Relaxed structures: Sr3RuFe2O9

Biaxial strain was applied to Sr3RuFe2O9 in the (11-20) plane. Positive strain is tensile. Indices refer to the conventional cell of the ordered crystal (P-3m1). On the cubic axes of the simpler crystal in which Fe and Ru aren't told apart, (11-20) is of the type {110}. The atoms and the rest of the lattice relaxed, so that the only stress is the imposed one.

Sr3RuFe2O9 (P-3m1), spin-polarized, relaxed in r2SCAN (VASP):
{"group": "P-3m1", "cell": {"a": 5.499, "c": 6.75}, "sites": [["Fe", "2d", "1/3", "2/3", 0.8405], ["O", "3e", 0, 0.5, 0], ["O", "6i", 0.1672, 0.3343, 0.6676], ["Ru", "1b", 0, 0, 0.5], ["Sr", "1a", 0, 0, 0], ["Sr", "2d", "1/3", "2/3", 0.3321]]}

Sr3RuFe2O9 (P-3m1), spin-polarized, relaxed in PBEsol (Quantum ESPRESSO):
{"group": "P-3m1", "cell": {"a": 5.435, "c": 6.666}, "sites": [["Fe", "2d", "1/3", "2/3", 0.8418], ["O", "3e", 0, 0.5, 0], ["O", "6i", 0.1686, 0.3372, 0.669], ["Ru", "1b", 0, 0, 0.5], ["Sr", "1a", 0, 0, 0], ["Sr", "2d", "1/3", "2/3", 0.3329]]}

Sr3RuFe2O9 (P-3m1), -1% biaxial strain in the (11-20) plane, spin-polarized, relaxed in r2SCAN (VASP):
{"group": "C2/m", "cell": {"a": 9.43, "b": 5.531, "c": 6.684, "beta": 90.0}, "sites": [["Fe", "4i", 0.1666, 0.5, 0.1595], ["O", "2b", 0, 0.5, 0], ["O", "4e", 0.25, 0.25, 0], ["O", "4i", 0.1685, 0, 0.6674], ["O", "8j", 0.0831, 0.2509, 0.3317], ["Ru", "2c", 0, 0, 0.5], ["Sr", "2a", 0, 0, 0], ["Sr", "4i", 0.1665, 0.5, 0.6677]]}

Sr3RuFe2O9 (P-3m1), -1% biaxial strain in the (11-20) plane, spin-polarized, relaxed in PBEsol (Quantum ESPRESSO):
{"group": "C2/m", "cell": {"a": 9.32, "b": 5.475, "c": 6.6, "beta": 90.0}, "sites": [["Fe", "4i", 0.1666, 0.5, 0.1583], ["O", "2b", 0, 0.5, 0], ["O", "4e", 0.25, 0.25, 0], ["O", "4i", 0.1696, 0, 0.6687], ["O", "8j", 0.0839, 0.2529, 0.3308], ["Ru", "2c", 0, 0, 0.5], ["Sr", "2a", 0, 0, 0], ["Sr", "4i", 0.1664, 0.5, 0.6671]]}

Sr3RuFe2O9 (P-3m1), -0.5% biaxial strain in the (11-20) plane, spin-polarized, relaxed in r2SCAN (VASP):
{"group": "C2/m", "cell": {"a": 9.477, "b": 5.515, "c": 6.718, "beta": 90.0}, "sites": [["Fe", "4i", 0.1667, 0.5, 0.1595], ["O", "2b", 0, 0.5, 0], ["O", "4e", 0.25, 0.25, 0], ["O", "4i", 0.1679, 0, 0.6675], ["O", "8j", 0.0833, 0.2508, 0.3321], ["Ru", "2c", 0, 0, 0.5], ["Sr", "2a", 0, 0, 0], ["Sr", "4i", 0.1666, 0.5, 0.6678]]}

Sr3RuFe2O9 (P-3m1), -0.5% biaxial strain in the (11-20) plane, spin-polarized, relaxed in PBEsol (Quantum ESPRESSO):
{"group": "C2/m", "cell": {"a": 9.367, "b": 5.455, "c": 6.633, "beta": 90.0}, "sites": [["Fe", "4i", 0.1667, 0.5, 0.1583], ["O", "2b", 0, 0.5, 0], ["O", "4e", 0.25, 0.25, 0], ["O", "4i", 0.1691, 0, 0.6688], ["O", "8j", 0.0841, 0.2529, 0.3309], ["Ru", "2c", 0, 0, 0.5], ["Sr", "2a", 0, 0, 0], ["Sr", "4i", 0.1665, 0.5, 0.6671]]}

Sr3RuFe2O9 (P-3m1), +0.5% biaxial strain in the (11-20) plane, spin-polarized, relaxed in r2SCAN (VASP):
{"group": "C2/m", "cell": {"a": 9.572, "b": 5.484, "c": 6.785, "beta": 90.0}, "sites": [["Fe", "4i", 0.1667, 0.5, 0.1594], ["O", "2b", 0, 0.5, 0], ["O", "4e", 0.25, 0.25, 0], ["O", "4i", 0.1664, 0, 0.6677], ["O", "8j", 0.0839, 0.2507, 0.3329], ["Ru", "2c", 0, 0, 0.5], ["Sr", "2a", 0, 0, 0], ["Sr", "4i", 0.1667, 0.5, 0.668]]}

Sr3RuFe2O9 (P-3m1), +0.5% biaxial strain in the (11-20) plane, spin-polarized, relaxed in PBEsol (Quantum ESPRESSO):
{"group": "C2/m", "cell": {"a": 9.461, "b": 5.416, "c": 6.7, "beta": 90.0}, "sites": [["Fe", "4i", 0.1667, 0.5, 0.1583], ["O", "2b", 0, 0.5, 0], ["O", "4e", 0.25, 0.25, 0], ["O", "4i", 0.168, 0, 0.6691], ["O", "8j", 0.0845, 0.2529, 0.3312], ["Ru", "2c", 0, 0, 0.5], ["Sr", "2a", 0, 0, 0], ["Sr", "4i", 0.1668, 0.5, 0.6672]]}

Sr3RuFe2O9 (P-3m1), +1% biaxial strain in the (11-20) plane, spin-polarized, relaxed in r2SCAN (VASP):
{"group": "C2/m", "cell": {"a": 9.62, "b": 5.467, "c": 6.819, "beta": 90.0}, "sites": [["Fe", "4i", 0.1666, 0.5, 0.1593], ["O", "2b", 0, 0.5, 0], ["O", "4e", 0.25, 0.25, 0], ["O", "4i", 0.1654, 0, 0.6679], ["O", "8j", 0.0843, 0.2507, 0.3333], ["Ru", "2c", 0, 0, 0.5], ["Sr", "2a", 0, 0, 0], ["Sr", "4i", 0.1667, 0.5, 0.668]]}

Sr3RuFe2O9 (P-3m1), +1% biaxial strain in the (11-20) plane, spin-polarized, relaxed in PBEsol (Quantum ESPRESSO):
{"group": "C2/m", "cell": {"a": 9.508, "b": 5.397, "c": 6.733, "beta": 90.0}, "sites": [["Fe", "4i", 0.1667, 0.5, 0.1583], ["O", "2b", 0, 0.5, 0], ["O", "4e", 0.25, 0.25, 0], ["O", "4i", 0.1675, 0, 0.6693], ["O", "8j", 0.0847, 0.2529, 0.3314], ["Ru", "2c", 0, 0, 0.5], ["Sr", "2a", 0, 0, 0], ["Sr", "4i", 0.1669, 0.5, 0.6673]]}

Sr3RuFe2O9 (P-3m1), +1% biaxial strain in the (11-20) plane, other dimensions held, spin-polarized, relaxed in r2SCAN (VASP):
{"group": "C2/m", "cell": {"a": 9.62, "b": 5.499, "c": 6.819, "beta": 90.0}, "sites": [["Fe", "4i", 0.1667, 0.5, 0.1593], ["O", "2b", 0, 0.5, 0], ["O", "4e", 0.25, 0.25, 0], ["O", "4i", 0.1656, 0, 0.6678], ["O", "8j", 0.0841, 0.2504, 0.3335], ["Ru", "2c", 0, 0, 0.5], ["Sr", "2a", 0, 0, 0], ["Sr", "4i", 0.1667, 0.5, 0.6678]]}

Sr3RuFe2O9 (P-3m1), +1% biaxial strain in the (11-20) plane, other dimensions held, spin-polarized, relaxed in PBEsol (Quantum ESPRESSO):
{"group": "C2/m", "cell": {"a": 9.508, "b": 5.435, "c": 6.733, "beta": 90.0}, "sites": [["Fe", "4i", 0.1667, 0.5, 0.1583], ["O", "2b", 0, 0.5, 0], ["O", "4e", 0.25, 0.25, 0], ["O", "4i", 0.1677, 0, 0.669], ["O", "8j", 0.0845, 0.2526, 0.3315], ["Ru", "2c", 0, 0, 0.5], ["Sr", "2a", 0, 0, 0], ["Sr", "4i", 0.1668, 0.5, 0.667]]}
